Relaxed structures: Ti8Si7Ge

A uniaxial stress strained Ti8Si7Ge along [100]. Positive strain is tensile. Indices refer to the conventional cell of the ordered crystal (P2/m). The atoms and the rest of the lattice relaxed, so that the only stress is the imposed one.

Ti8Si7Ge (P2/m), -2.4% uniaxial strain along [100], relaxed in PBE (GPAW):
{"group": "P2/m", "cell": {"a": 4.139, "b": 7.389, "c": 7.674, "beta": 90.05}, "sites": [["Ge", "1d", 0.5, 0, 0], ["Si", "1e", 0.5, 0.5, 0], ["Si", "1g", 0.5, 0, 0.5], ["Si", "1h", 0.5, 0.5, 0.5], ["Si", "2i", 0, 0.256, 0], ["Si", "2k", 0, 0.2494, 0.5], ["Ti", "2m", 0.0001, 0, 0.7488], ["Ti", "2n", 0.0001, 0.5, 0.7477], ["Ti", "4o", 0.4999, 0.2528, 0.2528]]}

Ti8Si7Ge (P2/m), -1.2% uniaxial strain along [100], relaxed in PBE (GPAW):
{"group": "P2/m", "cell": {"a": 4.19, "b": 7.352, "c": 7.657, "beta": 90.01}, "sites": [["Ge", "1d", 0.5, 0, 0], ["Si", "1e", 0.5, 0.5, 0], ["Si", "1g", 0.5, 0, 0.5], ["Si", "1h", 0.5, 0.5, 0.5], ["Si", "2i", 0, 0.2558, 0], ["Si", "2k", 0, 0.2492, 0.5], ["Ti", "2m", 0, 0, 0.7491], ["Ti", "2n", 0.0001, 0.5, 0.7476], ["Ti", "4o", 0.5, 0.2527, 0.253]]}

Ti8Si7Ge (P2/m), +1.2% uniaxial strain along [100], relaxed in PBE (GPAW):
{"group": "P2/m", "cell": {"a": 4.292, "b": 7.301, "c": 7.619, "beta": 93.53}, "sites": [["Ge", "1a", 0, 0, 0], ["Si", "1b", 0, 0.5, 0], ["Si", "1c", 0, 0, 0.5], ["Si", "1f", 0, 0.5, 0.5], ["Si", "2j", 0.5, 0.2547, 0], ["Si", "2l", 0.5, 0.2494, 0.5], ["Ti", "2m", 0.5, 0, 0.7487], ["Ti", "2n", 0.4994, 0.5, 0.2523], ["Ti", "4o", 0.0008, 0.2526, 0.7466]]}

Ti8Si7Ge (P2/m), +2.4% uniaxial strain along [100], relaxed in PBE (GPAW):
{"group": "P2/m", "cell": {"a": 4.344, "b": 7.282, "c": 7.596, "beta": 94.61}, "sites": [["Ge", "1a", 0, 0, 0], ["Si", "1b", 0, 0.5, 0], ["Si", "1c", 0, 0, 0.5], ["Si", "1f", 0, 0.5, 0.5], ["Si", "2j", 0.5, 0.2544, 0], ["Si", "2l", 0.5, 0.2494, 0.5], ["Ti", "2m", 0.4998, 0, 0.2514], ["Ti", "2n", 0.499, 0.5, 0.2524], ["Ti", "4o", 0.0013, 0.2525, 0.7465]]}

Ti8Si7Ge (P2/m), +2.4% uniaxial strain along [100], other dimensions held, relaxed in PBE (GPAW):
{"group": "P2/m", "cell": {"a": 4.342, "b": 7.319, "c": 7.642, "beta": 91.86}, "sites": [["Ge", "1a", 0, 0, 0], ["Si", "1b", 0, 0.5, 0], ["Si", "1c", 0, 0, 0.5], ["Si", "1f", 0, 0.5, 0.5], ["Si", "2j", 0.5, 0.2545, 0], ["Si", "2l", 0.5, 0.2495, 0.5], ["Ti", "2m", 0.4996, 0, 0.2514], ["Ti", "2n", 0.4995, 0.5, 0.2523], ["Ti", "4o", 0.0007, 0.2526, 0.7463]]}
